Relaxed structures: Ga2S2Te

In Ga2S2Te, one Ga atom in 16 was replaced by C, Nb or Re. All runs used one cell of 40 atoms, in which the atoms and the lattice relaxed.

C substituting for Ga in Ga2S2Te (I41md), 1 in 16, spin-polarized, relaxed in HSE06:
40
Lattice="7.1136 7.153 -0.1459 -7.1136 7.153 -0.1459 7.1136 -0.2115 10.0751" pbc="T T T"
Ga 0 12.648 -0.178
Ga 0 8.703 -0.145
C 0 1.225 0.157
Te 3.484 10.706 0.611
Te 3.63 3.553 0.757
S 0 1.685 1.913
S 0 5.17 2.106
S 0 8.996 2.123
S 0 12.41 2.093
Ga -1.583 3.465 2.268
Ga 1.583 3.465 2.268
Ga -1.595 10.695 2.346
Ga 1.595 10.695 2.346
Te -3.453 7.005 3.295
Te 3.453 7.005 3.295
S 5.321 10.531 4.43
S 1.793 3.378 4.576
S 1.922 10.687 4.616
S 5.191 3.534 4.762
Ga 3.708 12.2 4.8
Ga 3.405 5.047 4.946
Ga 3.567 9.031 4.85
Ga 3.547 1.878 4.996
Te 7.114 6.985 5.807
Te 0 7.154 5.761
S 3.632 8.793 7.143
S 3.728 12.556 7.074
S 3.385 5.403 7.22
S 3.482 1.64 7.289
Ga 5.116 6.977 7.414
Ga 9.112 6.977 7.414
Ga 1.914 7.246 7.441
Ga 5.2 0.092 7.587
Te 7.114 10.475 8.283
Te 7.114 3.211 8.482
S 5.407 6.926 9.683
S 8.82 6.926 9.683
S 1.47 7.158 9.764
S 12.758 7.158 9.764
Ga 7.114 5.287 9.87

C substituting for Ga in Ga2S2Te (I41md), 1 in 16, spin-polarized, relaxed in PBEsol:
40
Lattice="7.0114 7.0525 -0.1437 -7.0114 7.0525 -0.1437 7.0114 -0.2088 9.9076" pbc="T T T"
Ga 0 12.448 -0.199
Ga 0 8.572 -0.139
C 0 1.204 0.179
Te 3.433 10.557 0.532
Te 3.579 3.504 0.676
S 0 1.645 1.933
S 0 5.158 2.118
S 0 8.837 2.125
S 0 12.281 2.075
Ga -1.565 3.435 2.232
Ga 1.565 3.435 2.232
Ga -1.577 10.554 2.306
Ga 1.577 10.554 2.306
Te -3.384 6.904 3.175
Te 3.384 6.904 3.175
S 5.283 10.373 4.386
S 1.728 3.321 4.53
S 1.857 10.552 4.577
S 5.155 3.5 4.721
Ga 3.667 12.034 4.722
Ga 3.506 8.902 4.765
Ga 3.505 1.849 4.909
Ga 3.345 4.982 4.865
Te 7.011 6.878 5.648
Te 0 7.062 5.564
S 3.697 12.353 6.989
S 3.315 5.3 7.133
S 3.59 8.713 7.054
S 3.422 1.661 7.198
Ga 5.039 6.876 7.285
Ga 8.984 6.876 7.285
Ga 1.868 7.167 7.302
Ga 5.143 0.114 7.445
Te 7.011 10.298 8.067
Te 7.011 3.084 8.361
S 5.291 6.812 9.553
S 8.731 6.812 9.553
S 1.483 7.05 9.618
S 12.54 7.05 9.618
Ga 7.011 5.199 9.717

C substituting for Ga in Ga2S2Te (I41md), 1 in 16, spin-polarized, relaxed in r2SCAN:
40
Lattice="7.0936 7.1368 -0.1332 -7.0936 7.1368 -0.1332 7.0936 -0.194 10.032" pbc="T T T"
Ga 0 12.617 -0.165
Ga 0 8.691 -0.138
C 0 1.224 0.159
Te 3.48 10.688 0.614
Te 3.614 3.551 0.748
S 0 1.681 1.927
S 0 5.177 2.119
S 0 8.969 2.13
S 0 12.391 2.103
Ga -1.578 3.466 2.272
Ga 1.578 3.466 2.272
Ga -1.59 10.672 2.351
Ga 1.59 10.672 2.351
Te -3.455 6.999 3.279
Te 3.455 6.999 3.279
S 5.311 10.517 4.443
S 1.783 3.38 4.576
S 1.901 10.668 4.62
S 5.193 3.531 4.753
Ga 3.553 9.019 4.845
Ga 3.688 12.179 4.801
Ga 3.406 5.043 4.934
Ga 3.541 1.882 4.979
Te 0 7.126 5.737
Te 7.094 6.985 5.778
S 3.615 8.786 7.133
S 3.71 12.521 7.074
S 3.384 5.384 7.208
S 3.478 1.649 7.266
Ga 5.102 6.972 7.394
Ga 9.086 6.972 7.394
Ga 1.911 7.223 7.421
Ga 5.182 0.086 7.554
Te 7.094 10.475 8.236
Te 7.094 3.255 8.428
S 5.381 6.938 9.661
S 8.806 6.938 9.661
S 1.483 7.149 9.74
S 12.704 7.149 9.74
Ga 7.094 5.306 9.845

Nb substituting for Ga in Ga2S2Te (I41md), 1 in 16, spin-polarized, relaxed in HSE06:
40
Lattice="7.1566 7.2338 0.0488 -7.1566 7.2338 0.0488 7.1566 0.07 10.3384" pbc="T T T"
Nb 0 1.539 0.054
Ga 0 5.677 0.069
Te 3.543 3.615 1.014
Te 3.614 10.849 1.063
S 0 9.138 2.331
S 0 12.539 2.322
S 0 2.002 2.419
S 0 5.402 2.361
Ga -1.592 10.841 2.639
Ga 1.592 10.841 2.639
Ga -1.591 3.701 2.67
Ga 1.591 3.701 2.67
Te -3.638 7.299 3.632
Te 3.638 7.299 3.632
S 5.307 3.632 4.879
S 1.913 3.709 4.948
S 1.85 10.866 4.928
S 5.244 10.943 4.997
Ga 3.578 2.067 5.193
Ga 3.651 5.271 5.206
Ga 3.579 9.301 5.241
Ga 3.506 12.505 5.254
Te 0 7.222 6.164
Te 7.157 7.397 6.19
S 3.615 1.737 7.47
S 3.645 5.551 7.491
S 3.542 8.971 7.519
S 3.511 12.785 7.539
Ga 2.006 7.211 7.758
Ga 12.308 7.211 7.758
Ga 5.179 7.304 7.81
Ga 9.134 7.304 7.81
Te 7.157 10.865 8.741
Te 7.157 3.797 8.77
S 1.732 7.172 10.051
S 12.581 7.172 10.051
S 5.444 7.329 10.1
S 8.869 7.329 10.1
Ga 7.157 8.908 10.382
Ga 7.157 12.839 10.366

Nb substituting for Ga in Ga2S2Te (I41md), 1 in 16, spin-polarized, relaxed in PBEsol:
40
Lattice="7.0532 7.1354 0.0444 -7.0532 7.1354 0.0444 7.0532 0.064 10.1591" pbc="T T T"
Nb 0 1.514 0.062
Ga 0 5.598 0.067
Te 3.489 3.55 0.924
Te 3.565 10.686 0.968
S 0 8.973 2.317
S 0 12.4 2.312
S 0 1.927 2.392
S 0 5.355 2.352
Ga -1.576 3.645 2.623
Ga 1.576 3.645 2.623
Ga -1.574 10.688 2.584
Ga 1.574 10.688 2.584
Te -3.596 7.2 3.504
Te 3.596 7.2 3.504
S 5.268 3.576 4.825
S 1.848 3.662 4.901
S 1.785 10.712 4.869
S 5.205 10.797 4.945
Ga 3.523 2.035 5.103
Ga 3.604 5.202 5.115
Ga 3.53 9.17 5.147
Ga 3.449 12.338 5.159
Te 0 7.095 5.968
Te 7.053 7.32 6.014
S 3.571 1.749 7.375
S 3.601 5.439 7.396
S 3.482 8.884 7.42
S 3.452 12.574 7.44
Ga 1.966 7.11 7.61
Ga 12.14 7.11 7.61
Ga 5.108 7.212 7.671
Ga 8.998 7.212 7.671
Te 7.053 10.707 8.506
Te 7.053 3.714 8.574
S 1.73 7.098 9.909
S 12.376 7.098 9.909
S 5.326 7.228 9.956
S 8.781 7.228 9.956
Ga 7.053 8.789 10.192
Ga 7.053 12.653 10.18

Nb substituting for Ga in Ga2S2Te (I41md), 1 in 16, spin-polarized, relaxed in r2SCAN:
40
Lattice="7.1345 7.2127 0.0458 -7.1345 7.2127 0.0458 7.1345 0.0659 10.2837" pbc="T T T"
Nb 0 1.533 0.052
Ga 0 5.661 0.061
Te 3.532 3.603 0.99
Te 3.602 10.816 1.036
S 0 9.101 2.325
S 0 12.514 2.318
S 0 1.981 2.414
S 0 5.392 2.351
Ga -1.586 10.809 2.622
Ga 1.586 10.809 2.622
Ga -1.585 3.687 2.655
Ga 1.585 3.687 2.655
Te -3.623 7.274 3.591
Te 3.623 7.274 3.591
S 5.3 3.619 4.862
S 1.895 3.696 4.93
S 1.834 10.832 4.907
S 5.24 10.909 4.976
Ga 3.566 2.059 5.163
Ga 3.638 5.253 5.176
Ga 3.569 9.272 5.209
Ga 3.496 12.465 5.222
Te 0 7.209 6.111
Te 7.134 7.367 6.136
S 3.603 1.74 7.438
S 3.635 5.523 7.458
S 3.531 8.953 7.484
S 3.5 12.735 7.503
Ga 2 7.189 7.714
Ga 12.269 7.189 7.714
Ga 5.163 7.281 7.765
Ga 9.106 7.281 7.765
Te 7.134 3.779 8.7
Te 7.134 10.83 8.676
S 1.739 7.15 10.006
S 12.53 7.15 10.006
S 5.416 7.306 10.052
S 8.853 7.306 10.052
Ga 7.134 8.878 10.325
Ga 7.134 12.799 10.311

Re substituting for Ga in Ga2S2Te (I41md), 1 in 16, relaxed in HSE06:
40
Lattice="7.1549 7.2232 0.0229 -7.1549 7.2232 0.0229 7.1549 0.0323 10.2996" pbc="T T T"
Re 0 1.546 0.016
Ga 0 8.808 0.036
Ga 0 5.647 0.058
Te 3.586 3.629 0.978
Te 3.569 10.852 1.001
S 0 2.01 2.217
S 0 5.368 2.341
S 0 9.117 2.318
S 0 12.53 2.307
Ga -1.615 3.675 2.61
Ga 1.615 3.675 2.61
Ga -1.583 10.83 2.611
Ga 1.583 10.83 2.611
Te -3.631 7.245 3.589
Te 3.631 7.245 3.589
S 5.292 3.609 4.875
S 1.894 3.653 4.897
S 1.863 10.833 4.898
S 5.261 10.876 4.92
Ga 3.572 2.032 5.163
Ga 3.616 5.23 5.181
Ga 3.582 9.255 5.186
Ga 3.539 12.453 5.204
Te 0 7.195 6.064
Te 7.155 7.269 6.154
S 3.601 1.72 7.442
S 3.597 5.528 7.466
S 3.554 8.943 7.465
S 3.558 12.751 7.489
Ga 1.976 7.218 7.691
Ga 12.334 7.218 7.691
Ga 5.163 7.256 7.765
Ga 9.146 7.256 7.765
Te 7.155 10.792 8.694
Te 7.155 3.656 8.768
S 1.643 7.262 9.997
S 12.667 7.262 9.997
S 5.44 7.261 10.051
S 8.87 7.261 10.051
Ga 7.155 12.79 10.306

Re substituting for Ga in Ga2S2Te (I41md), 1 in 16, relaxed in PBEsol:
40
Lattice="7.0515 7.1424 0.0268 -7.0515 7.1424 0.0268 7.0515 0.0381 10.1185" pbc="T T T"
Re 0 1.564 0.011
Ga 0 8.702 0.045
Ga 0 5.585 0.065
Te 3.54 3.581 0.89
Te 3.512 10.723 0.917
S 0 1.976 2.185
S 0 5.334 2.339
S 0 8.976 2.323
S 0 12.419 2.295
Ga -1.615 3.645 2.575
Ga 1.615 3.645 2.575
Ga -1.561 10.71 2.568
Ga 1.561 10.71 2.568
Te -3.6 7.168 3.477
Te 3.6 7.168 3.477
S 5.253 3.565 4.826
S 1.832 3.623 4.86
S 1.798 10.708 4.853
S 5.219 10.765 4.887
Ga 3.517 2.01 5.077
Ga 3.575 5.178 5.104
Ga 3.535 9.153 5.104
Ga 3.476 12.32 5.131
Te 0 7.103 5.864
Te 7.051 7.184 5.992
S 3.557 1.736 7.35
S 3.55 5.435 7.385
S 3.495 8.879 7.377
S 3.502 12.577 7.412
Ga 1.933 7.136 7.544
Ga 12.17 7.136 7.544
Ga 5.09 7.185 7.641
Ga 9.013 7.185 7.641
Te 7.051 3.626 8.541
Te 7.051 10.627 8.461
S 1.622 7.225 9.85
S 5.318 7.178 9.924
S 8.785 7.178 9.924
S 12.481 7.225 9.85
Ga 7.051 12.628 10.1

Re substituting for Ga in Ga2S2Te (I41md), 1 in 16, relaxed in r2SCAN:
40
Lattice="7.1313 7.2044 0.025 -7.1313 7.2044 0.025 7.1313 0.0354 10.2457" pbc="T T T"
Re 0 1.544 0.018
Ga 0 8.783 0.037
Ga 0 5.635 0.057
Te 3.575 3.62 0.957
Te 3.557 10.824 0.982
S 0 1.995 2.213
S 0 5.361 2.336
S 0 9.083 2.317
S 0 12.506 2.307
Ga -1.611 3.667 2.602
Ga 1.611 3.667 2.602
Ga -1.576 10.803 2.6
Ga 1.576 10.803 2.6
Te -3.623 7.229 3.555
Te 3.623 7.229 3.555
S 1.876 3.647 4.886
S 5.285 3.6 4.86
S 1.846 10.805 4.885
S 5.255 10.852 4.911
Ga 3.559 2.03 5.136
Ga 3.606 5.218 5.157
Ga 3.573 9.234 5.161
Ga 3.525 12.422 5.182
Te 0 7.181 6.012
Te 7.131 7.245 6.108
S 3.59 1.728 7.412
S 3.587 5.504 7.44
S 3.541 8.932 7.437
S 3.544 12.709 7.465
Ga 1.969 7.2 7.65
Ga 5.145 7.241 7.728
Ga 9.118 7.241 7.728
Ga 12.294 7.2 7.65
Te 7.131 10.757 8.628
Te 7.131 3.646 8.702
S 5.409 7.245 10.011
S 8.854 7.245 10.011
S 1.644 7.256 9.957
S 12.619 7.256 9.957
Ga 7.131 12.755 10.251
